Monoclinic NiAgCu2 from first principles

The starting structure is that of Cu (Fm-3m), with 1/4 of the Cu replaced by Ni and 1/4 of the Cu replaced by Ag in one ordered arrangement.

Structure relaxed by PBEsol in a DFT program. Relaxed separately: the machine-learned potential SevenNet-0.

Computing times, on virtual CPUs of a shared Intel Xeon (Granite Rapids) server
Method | k-points | One run
PBEsol | 10×8×10 | 2.6 min on 6 CPUs
r2SCAN | 10×8×10 | 6.6 min on 2 CPUs
SevenNet-0 | n/a | under 1 s on 1 CPU
One run is the wall time to compute the 8-atom cell from scratch, at fixed geometry with those k-points, plus any analysis of its bands, orbitals and charges, which differs between methods.

The density of states is a broadened average over interpolated bands, and can be 20% or more from the value at the Fermi level itself. The properties listed below are for a state with no moment on Ni.

Property | PBEsol | SevenNet-0
Formation energy (eV/atom) | 0.142 | 0.158
Volume per atom (Å³) | 12.46 | 13.16
Bulk modulus (GPa) | n/a | 130
Density of states at E_F (states/eV per atom) | 0.52 | n/a

It has no band gap in PBEsol, and the states at the Fermi level are mainly Ni d.

At 0 K, SevenNet-0 finds no imaginary vibration in a supercell of 64 atoms. In PBEsol it is unstable against its elements.

data_NiAgCu2
_symmetry_space_group_name_H-M 'P2'
_symmetry_Int_Tables_number 3
_cell_length_a 4.452
_cell_length_b 5.281
_cell_length_c 4.471
_cell_angle_alpha 90
_cell_angle_beta 108.54
_cell_angle_gamma 90
loop_
_atom_site_label
_atom_site_fract_x
_atom_site_fract_y
_atom_site_fract_z
Ni1 0 0.2446 0.5
Ni2 0.5 0.0048 0.5
Cu1 0 0.0022 0
Cu2 0.5 0.498 0.5
Cu3 0 0.4969 0
Cu4 0 0.7522 0.5
Ag1 0.5 0.7511 0
Ag2 0.5 0.2501 0